Relaxed structures: SnGeSeTe

Films of SnGeSeTe with (110) faces were cut to different thicknesses. Each has the bulk's composition, and bare surfaces. Indices refer to the conventional cell of the ordered crystal (P4mm). The in-plane lattice was held at the bulk's, and all atoms relaxed.

The (110) surface of SnGeSeTe (P4mm), 5.9 Å film, relaxed in PBEsol (GPAW):
8
Lattice="6.1511 0 0 0 5.921 0 0 0 15.9605" pbc="T T F"
Te 0.124 5.859 6.45
Sn 3.136 5.859 6.617
Se 3.36 2.898 6.66
Ge 5.94 2.898 6.813
Ge 5.94 5.859 9.147
Sn 3.136 2.898 9.344
Se 3.36 5.859 9.301
Te 0.124 2.898 9.51

The (110) surface of SnGeSeTe (P4mm), 8.9 Å film, relaxed in PBEsol (GPAW):
12
Lattice="6.1511 0 0 0 5.921 0 0 0 18.9209" pbc="T T F"
Se 3.39 2.898 6.592
Te 0.154 5.859 6.568
Sn 3.116 5.859 6.621
Ge 5.873 2.898 6.659
Te 0.113 2.898 9.46
Sn 3.169 2.898 9.46
Se 3.335 5.859 9.46
Ge 6.001 5.859 9.46
Se 3.39 2.898 12.329
Ge 5.873 2.898 12.262
Sn 3.116 5.859 12.299
Te 0.154 5.859 12.353

The (110) surface of SnGeSeTe (P4mm), 11.8 Å film, relaxed in PBEsol (GPAW):
16
Lattice="6.1511 0 0 0 5.921 0 0 0 21.8814" pbc="T T F"
Te 0.132 5.859 6.444
Se 3.381 2.898 6.6
Sn 3.134 5.859 6.595
Ge 5.918 2.898 6.739
Ge 5.947 5.859 9.225
Se 3.352 5.859 9.34
Sn 3.143 2.898 9.356
Te 0.114 2.898 9.489
Te 0.114 5.859 12.393
Se 3.352 2.898 12.542
Sn 3.143 5.859 12.526
Ge 5.947 2.898 12.657
Ge 5.918 5.859 15.143
Sn 3.134 2.898 15.287
Se 3.381 5.859 15.282
Te 0.132 2.898 15.437
